Relaxed structures: ScMnGe

Films of ScMnGe with (10-10) faces were cut to different thicknesses. Each has the bulk's composition, and bare surfaces. The in-plane lattice was held at the bulk's, and all atoms relaxed.

ScMnGe (P-62m), spin-polarized, relaxed in PBEsol:
{"group": "P-62m", "cell": {"a": 6.516, "c": 3.857}, "sites": [["Ge", "1a", 0, 0, 0], ["Ge", "2d", "1/3", "2/3", 0.5], ["Mn", "3g", 0, 0.2292, 0.5], ["Sc", "3f", 0, 0.5839, 0]]}

The (10-10) surface of ScMnGe (P-62m), 5.6 Å film, spin-polarized, relaxed in PBEsol:
9
Lattice="6.515 0 0 0 3.8587 0 0 0 17.7018" pbc="T T F"
Sc 4.692 0 6.596
Ge 0.005 1.929 6.916
Mn 2.445 1.929 7.561
Sc 0.507 0 8.851
Ge 3.25 0 8.851
Mn 4.761 1.929 8.851
Mn 2.445 1.929 10.141
Ge 0.005 1.929 10.786
Sc 4.692 0 11.106

The (10-10) surface of ScMnGe (P-62m), 5.6 Å film, spin-polarized, relaxed in r2SCAN (doubtful):
9
Lattice="6.8442 0 0 0 3.8837 0 0 0 17.7018" pbc="T T F"
Sc 5.028 0 6.558
Ge 6.804 1.942 6.89
Mn 2.508 1.942 7.364
Sc 0.527 0 8.851
Ge 3.374 0 8.851
Mn 5.061 1.942 8.851
Mn 2.508 1.942 10.338
Ge 6.804 1.942 10.812
Sc 5.028 0 11.144

The (10-10) surface of ScMnGe (P-62m), 11.3 Å film, spin-polarized, relaxed in PBEsol:
18
Lattice="6.515 0 0 0 3.8587 0 0 0 23.3448" pbc="T T F"
Sc 4.662 0 6.614
Ge 0.03 1.929 6.903
Mn 2.451 1.929 7.613
Sc 0.527 0 8.819
Mn 4.763 1.929 8.799
Ge 3.256 0 8.89
Mn 2.502 1.929 10.171
Ge 6.508 1.929 10.712
Sc 4.619 0 11.224
Sc 1.361 0 12.121
Ge 3.25 1.929 12.633
Mn 5.759 1.929 13.174
Sc 3.784 0 14.526
Ge 6.514 0 14.454
Mn 1.506 1.929 14.546
Mn 5.708 1.929 15.732
Ge 3.288 1.929 16.442
Sc 1.405 0 16.731

The (10-10) surface of ScMnGe (P-62m), 11.3 Å film, spin-polarized, relaxed in r2SCAN (doubtful):
18
Lattice="6.8442 0 0 0 3.8837 0 0 0 23.3448" pbc="T T F"
Sc 5.101 0 6.423
Ge 0.017 1.942 6.767
Mn 2.53 1.942 7.239
Sc 0.577 0 8.746
Ge 3.404 0 8.674
Mn 5.097 1.942 8.689
Mn 2.525 1.942 10.182
Ge 6.782 1.942 10.701
Sc 4.767 0 11.127
Sc 1.345 0 12.218
Ge 3.36 1.942 12.644
Mn 5.947 1.942 13.163
Sc 3.999 0 14.599
Ge 6.826 0 14.67
Mn 1.675 1.942 14.655
Mn 5.952 1.942 16.105
Ge 3.439 1.942 16.578
Sc 1.679 0 16.922

The (10-10) surface of ScMnGe (P-62m), 16.9 Å film, spin-polarized, relaxed in PBEsol:
27
Lattice="6.515 0 0 0 3.8587 0 0 0 28.9877" pbc="T T F"
Sc 4.666 0 6.61
Ge 0.028 1.929 6.903
Mn 2.45 1.929 7.608
Sc 0.525 0 8.822
Mn 4.76 1.929 8.798
Ge 3.253 0 8.882
Mn 2.503 1.929 10.167
Ge 6.507 1.929 10.721
Sc 4.617 0 11.209
Sc 1.356 0 12.133
Ge 3.259 1.929 12.62
Mn 5.769 1.929 13.198
Ge 0.005 0 14.494
Sc 3.807 0 14.494
Mn 1.499 1.929 14.494
Mn 5.769 1.929 15.79
Ge 3.259 1.929 16.367
Sc 1.356 0 16.855
Sc 4.617 0 17.778
Ge 6.507 1.929 18.267
Mn 2.503 1.929 18.821
Ge 3.253 0 20.106
Sc 0.525 0 20.166
Mn 4.76 1.929 20.189
Mn 2.45 1.929 21.38
Ge 0.028 1.929 22.084
Sc 4.666 0 22.378

The (10-10) surface of ScMnGe (P-62m), 16.9 Å film, spin-polarized, relaxed in r2SCAN (doubtful):
27
Lattice="6.8442 0 0 0 3.8837 0 0 0 28.9877" pbc="T T F"
Sc 5.12 0 6.28
Ge 0.037 1.942 6.625
Mn 2.549 1.942 7.105
Ge 3.428 0 8.538
Mn 5.117 1.942 8.548
Sc 0.599 0 8.602
Mn 2.547 1.942 10.045
Ge 6.803 1.942 10.552
Sc 4.789 0 10.993
Sc 1.359 0 12.073
Ge 3.381 1.942 12.515
Mn 5.946 1.942 13.015
Sc 4 0 14.494
Ge 6.796 0 14.494
Mn 1.666 1.942 14.494
Mn 5.946 1.942 15.973
Ge 3.381 1.942 16.472
Sc 1.359 0 16.914
Sc 4.789 0 17.994
Ge 6.803 1.942 18.435
Mn 2.547 1.942 18.942
Sc 0.599 0 20.386
Ge 3.428 0 20.45
Mn 5.117 1.942 20.44
Mn 2.549 1.942 21.883
Ge 0.037 1.942 22.362
Sc 5.12 0 22.708

The (10-10) surface of ScMnGe (P-62m), 22.6 Å film, spin-polarized, relaxed in PBEsol:
36
Lattice="6.515 0 0 0 3.8587 0 0 0 34.6306" pbc="T T F"
Sc 4.666 0 6.609
Ge 0.028 1.929 6.903
Mn 2.45 1.929 7.607
Sc 0.525 0 8.822
Mn 4.76 1.929 8.797
Ge 3.253 0 8.882
Mn 2.502 1.929 10.167
Ge 6.505 1.929 10.721
Sc 4.617 0 11.21
Sc 1.356 0 12.131
Ge 3.26 1.929 12.622
Mn 5.767 1.929 13.197
Ge 0.002 0 14.487
Sc 3.805 0 14.497
Mn 1.497 1.929 14.493
Mn 5.77 1.929 15.787
Ge 3.258 1.929 16.376
Sc 1.355 0 16.84
Sc 4.612 0 17.791
Ge 0 1.929 18.254
Mn 2.513 1.929 18.844
Sc 0.548 0 20.133
Ge 3.26 0 20.143
Mn 4.754 1.929 20.138
Mn 2.51 1.929 21.434
Ge 0.002 1.929 22.008
Sc 4.614 0 22.499
Sc 1.36 0 23.421
Ge 3.248 1.929 23.91
Mn 5.76 1.929 24.463
Ge 6.511 0 25.749
Sc 3.782 0 25.808
Mn 1.503 1.929 25.833
Mn 5.707 1.929 27.023
Ge 3.286 1.929 27.727
Sc 1.408 0 28.022

The (10-10) surface of ScMnGe (P-62m), 22.6 Å film, spin-polarized, relaxed in r2SCAN (doubtful):
36
Lattice="6.8442 0 0 0 3.8837 0 0 0 34.6306" pbc="T T F"
Sc 5.128 0 6.141
Ge 0.046 1.942 6.484
Mn 2.559 1.942 6.965
Ge 3.438 0 8.399
Mn 5.128 1.942 8.408
Sc 0.609 0 8.462
Mn 2.556 1.942 9.904
Ge 6.813 1.942 10.413
Sc 4.8 0 10.854
Sc 1.37 0 11.933
Ge 3.392 1.942 12.373
Mn 5.958 1.942 12.876
Sc 4.011 0 14.352
Ge 6.812 0 14.356
Mn 1.679 1.942 14.353
Mn 5.957 1.942 15.833
Ge 3.391 1.942 16.329
Sc 1.372 0 16.78
Sc 4.794 0 17.851
Ge 6.813 1.942 18.302
Mn 2.535 1.942 18.798
Sc 0.589 0 20.279
Ge 3.39 0 20.274
Mn 5.102 1.942 20.278
Mn 2.536 1.942 21.754
Ge 6.814 1.942 22.258
Sc 4.792 0 22.698
Sc 1.378 0 23.777
Ge 3.391 1.942 24.217
Mn 5.978 1.942 24.727
Ge 0.016 0 26.231
Sc 4.031 0 26.168
Mn 1.706 1.942 26.223
Mn 5.982 1.942 27.666
Ge 3.468 1.942 28.147
Sc 1.705 0 28.489
